Relaxed structures: Li8HfO6

In Li8HfO6 at 9 GPa, every Hf atom was replaced by Ti or Zr. Each began in the structure of Li8HfO6, and the atoms and the lattice relaxed at 9 GPa within its symmetry.

Li8TiO6 (R-3), at 9 GPa, relaxed in PBEsol (VASP):
{"group": "R-3", "cell": {"a": 5.218, "c": 14.55}, "sites": [["Li", "6c", 0, 0, 0.3386], ["Li", "18f", 0.0145, 0.6455, 0.8802], ["O", "18f", 0.0086, 0.6963, 0.0785], ["Ti", "3a", 0, 0, 0]]}
